Crystal record: Sc2VPO8 (Amm2)

This crystal was modelled from ScVO4 (Cmcm) by replacing 50% of the V by Nb in an ordered pattern, then replacing Nb by P.

How was it computed?
VASP relaxed the cell in r2SCAN, with PBE PAW potentials (O, P, Sc_sv, V_sv), a 520 eV cutoff, Gaussian smearing of 0.02 eV. That geometry also served for the hybrid HSE06 (VASP). A copy was also relaxed with PBEsol (GPAW).

Computing times, on virtual CPUs of a shared Intel Xeon server
Method | k-points | One run
r2SCAN (VASP) | 6×6×4 | not given
r2SCAN (GPAW) | 6×6×4 | 15 min on 8 CPUs
PBEsol (GPAW) | 6×6×4 | 3.8 min on 6 CPUs
HSE06 (VASP) | 3×3×2 | not given
HSE06+BSE (VASP) | 5×5×4 | not given
One run is the wall time to compute the 12-atom cell from scratch, at fixed geometry with those k-points, plus any analysis of its bands, orbitals and charges, which differs between methods. The time of a method with +BSE in its name includes its semilocal bands and screening, but not the run whose gap it borrows.

The formation energy's elemental references include orthorhombic P.

Where are the atoms?
{"space_group": "Amm2 (No. 38)", "abc_angstrom": [6.602, 5.505, 8.206], "angles": [90, 90, 90], "sites": [["O", "4c", 0.1898, 0, 0.7491], ["O", "4c", 0.2913, 0, 0.2442], ["O", "4d", 0, 0.2667, 0.0343], ["O", "4e", 0.5, 0.2647, 0.477], ["Sc", "4c", 0.2483, 0, 0.9944], ["P", "2a", 0, 0, 0.6444], ["V", "2b", 0.5, 0, 0.3577]]}

Sc has 6 O at 2.05 to 2.22 Å; V has 4 O at 1.66 to 1.76 Å; P has 4 O at 1.52 to 1.57 Å.

What is known of its stability?
At 0 K, the machine-learned potential SevenNet-0 finds no imaginary vibration in a supercell of 48 atoms.

What does the calculation predict?
Property | r2SCAN | HSE06 | PBEsol
Band gap (eV) | 3.47 | 4.72 | 3.07
Formation energy (eV/atom) | −3.142 | n/a | −2.887
Volume per atom (Å³) | 12.43 | n/a | 12.33
Harmonic-mean electron mass (m_e) | 1.968 | n/a | 1.781

In r2SCAN the gap is nearly direct; the valence edge is mainly O p; the conduction edge is mainly V d. Excitons were added by the Bethe-Salpeter equation (HSE06+BSE, in VASP), on PBEsol bands moved rigidly to the gap of HSE06. In tests, such excitons' binding energies lay up to 35% above those of published calculations. The ions are held still. In a polar crystal their screening weakens the real binding, at times severalfold if it is well under 1 eV. The equation's k-mesh and limited bands can put its refractive index 5% off, or 10% near the absorption edge. HSE06's gap is often 1 to 3 eV too narrow in a wide-gap crystal, and about 1 eV in a thin film, which puts the excitons too low by as much, and an index up to 15% too high. In HSE06+BSE, the lowest direct exciton's binding energy is 1.14 eV, the lowest bright exciton's energy is 3.58 eV and the mean refractive index at 589 nm is 2.04. The binding energy counts from the smallest direct gap, and that exciton is bright.